Relaxed structures: PtNi2Sn4

In PtNi2Sn4, every Sn atom was replaced by Al, Cd, In or Pb. Each began in the structure of PtNi2Sn4, and the atoms and the lattice relaxed within its symmetry.

PtNi2Sn4 (R-3m), relaxed in PBEsol (VASP):
{"group": "R-3m", "cell": {"a": 4.142, "c": 26.661}, "sites": [["Ni", "6c", 0, 0, 0.0982], ["Pt", "3a", 0, 0, 0], ["Sn", "6c", 0, 0, 0.2002], ["Sn", "6c", 0, 0, 0.3835]]}

PtNi2Al4 (R-3m), unstable to distortion according to a learned potential, relaxed in PBEsol (VASP):
{"group": "R-3m", "cell": {"a": 3.712, "c": 26.382}, "sites": [["Al", "6c", 0, 0, 0.1962], ["Al", "6c", 0, 0, 0.3862], ["Ni", "6c", 0, 0, 0.0989], ["Pt", "3a", 0, 0, 0]]}

PtNi2Cd4 (R-3m), relaxed in PBEsol (VASP):
{"group": "R-3m", "cell": {"a": 4.231, "c": 25.093}, "sites": [["Cd", "6c", 0, 0, 0.2022], ["Cd", "6c", 0, 0, 0.3848], ["Ni", "6c", 0, 0, 0.0971], ["Pt", "3a", 0, 0, 0]]}

PtNi2In4 (R-3m), relaxed in PBEsol (VASP):
{"group": "R-3m", "cell": {"a": 4.135, "c": 26.818}, "sites": [["In", "6c", 0, 0, 0.1992], ["In", "6c", 0, 0, 0.3844], ["Ni", "6c", 0, 0, 0.0961], ["Pt", "3a", 0, 0, 0]]}

PtNi2Pb4 (R-3m), relaxed in PBEsol (VASP):
{"group": "R-3m", "cell": {"a": 4.304, "c": 27.614}, "sites": [["Ni", "6c", 0, 0, 0.0956], ["Pb", "6c", 0, 0, 0.2013], ["Pb", "6c", 0, 0, 0.382], ["Pt", "3a", 0, 0, 0]]}

PtNi2Pb4 (R-3m), held on the lattice of PtNi2Sn4, relaxed in r2SCAN (VASP):
{"group": "R-3m", "cell": {"a": 4.161, "c": 26.817}, "sites": [["Ni", "6c", 0, 0, 0.0967], ["Pb", "6c", 0, 0, 0.2009], ["Pb", "6c", 0, 0, 0.3832], ["Pt", "3a", 0, 0, 0]]}

PtNi2Pb4 (R-3m), held on the lattice of PtNi2Sn4, relaxed in PBEsol (VASP):
{"group": "R-3m", "cell": {"a": 4.142, "c": 26.661}, "sites": [["Ni", "6c", 0, 0, 0.0966], ["Pb", "6c", 0, 0, 0.201], ["Pb", "6c", 0, 0, 0.3832], ["Pt", "3a", 0, 0, 0]]}
